Crystal record: In2Al3As5 (Cm)

The starting structure is that of AlAs (F-43m), with 2/5 of the Al replaced by In in one ordered arrangement.

Structure relaxed by HSE06 in our DFT code. Relaxed separately: r2SCAN (our DFT code) and the machine-learned potential PET-MAD-S 1.6.

Computing times, on virtual CPUs of a shared Intel Xeon server
Method | k-points | One run
HSE06 (our DFT code) | 6×6×6 | 3.7 min on 8 CPUs
r2SCAN (our DFT code) | 6×6×6 | 2.7 min on 4 CPUs
mBEEF (VASP) | 6×6×6 | not given
r2SCAN+rVV10 (our DFT code) | 6×6×6 | 2 min on 2 CPUs
HISS (our DFT code) | 3×3×3 | 3 min on 1 CPU
PET-MAD-S 1.6 | n/a | under 1 s on 1 CPU
One run is the wall time to compute the 10-atom cell from scratch, at fixed geometry with those k-points, plus any analysis of its bands, orbitals and charges, which differs between methods.

The crystal is monoclinic (Cm). Its primitive cell in JSON:
{"lattice_angstrom": [[0.0, -4.1339, 0.0], [6.8473, 2.067, 0.0007], [1.8683, 2.067, 8.822]], "species": ["Al", "Al", "Al", "As", "As", "As", "As", "As", "In", "In"], "fractional": [[0.0057, 0.0006, 0.0109], [0.7991, 0.3983, 0.1998], [0.5936, 0.7983, 0.3889], [0.4151, 0.9616, 0.8687], [0.7871, 0.1401, 0.4342], [0.2018, 0.3411, 0.0624], [0.6007, 0.5661, 0.6353], [0.9956, 0.7424, 0.2487], [0.3973, 0.1969, 0.5977], [0.2041, 0.6047, 0.8035]]}

Property | Method and value
Band gap (eV) | HSE06 gives 1.66, r2SCAN gives 1.40
Formation energy (eV/atom) | HSE06 gives −0.509, r2SCAN gives −0.525, PET-MAD-S 1.6 gives −0.510
Volume per atom (Å³) | HSE06 gives 24.97, r2SCAN gives 24.94, PET-MAD-S 1.6 gives 24.96
Bulk modulus (GPa) | PET-MAD-S 1.6 gives 63

In HSE06 the gap is direct. Local-orbital LDA in the program PySCF disagrees on the band gap, giving 0.72 eV. PBEsol in our DFT code disagrees on the formation energy, giving −0.331 eV/atom.

At 0 K, PBEsol in our DFT code finds no imaginary vibration at the zone centre.